Relaxed structures: MnFe3Pd2Pt2

A uniaxial stress strained MnFe3Pd2Pt2 along [001]. Positive strain is tensile. The atoms and the rest of the lattice relaxed, so that the only stress is the imposed one.

MnFe3Pd2Pt2 (P4mm), -1.2% uniaxial strain along [001], spin-polarized, relaxed in PBE (VASP):
{"group": "P4mm", "cell": {"a": 2.768, "c": 14.744}, "sites": [["Fe", "1a", 0, 0, 0.2514], ["Fe", "1a", 0, 0, 0.5003], ["Fe", "1a", 0, 0, 0.7485], ["Mn", "1a", 0, 0, 0.9996], ["Pd", "1b", 0.5, 0.5, 0.6254], ["Pd", "1b", 0.5, 0.5, 0.8715], ["Pt", "1b", 0.5, 0.5, 0.1271], ["Pt", "1b", 0.5, 0.5, 0.3762]]}

MnFe3Pd2Pt2 (P4mm), -2.4% uniaxial strain along [001], spin-polarized, relaxed in PBE (VASP):
{"group": "P4mm", "cell": {"a": 2.782, "c": 14.565}, "sites": [["Fe", "1a", 0, 0, 0.2514], ["Fe", "1a", 0, 0, 0.5004], ["Fe", "1a", 0, 0, 0.7485], ["Mn", "1a", 0, 0, 0.9995], ["Pd", "1b", 0.5, 0.5, 0.6255], ["Pd", "1b", 0.5, 0.5, 0.8714], ["Pt", "1b", 0.5, 0.5, 0.127], ["Pt", "1b", 0.5, 0.5, 0.3763]]}

MnFe3Pd2Pt2 (P4mm), -3.6% uniaxial strain along [001], spin-polarized, relaxed in PBE (VASP):
{"group": "P4mm", "cell": {"a": 2.798, "c": 14.386}, "sites": [["Fe", "1a", 0, 0, 0.2513], ["Fe", "1a", 0, 0, 0.5004], ["Fe", "1a", 0, 0, 0.7486], ["Mn", "1a", 0, 0, 0.9995], ["Pd", "1b", 0.5, 0.5, 0.6256], ["Pd", "1b", 0.5, 0.5, 0.8715], ["Pt", "1b", 0.5, 0.5, 0.1269], ["Pt", "1b", 0.5, 0.5, 0.3762]]}

MnFe3Pd2Pt2 (P4mm), -3.6% uniaxial strain along [001], other dimensions held, spin-polarized, relaxed in PBE (VASP):
{"group": "P4mm", "cell": {"a": 2.756, "c": 14.386}, "sites": [["Fe", "1a", 0, 0, 0.2513], ["Fe", "1a", 0, 0, 0.501], ["Fe", "1a", 0, 0, 0.7486], ["Mn", "1a", 0, 0, 0.9989], ["Pd", "1b", 0.5, 0.5, 0.6257], ["Pd", "1b", 0.5, 0.5, 0.8714], ["Pt", "1b", 0.5, 0.5, 0.1266], ["Pt", "1b", 0.5, 0.5, 0.3765]]}
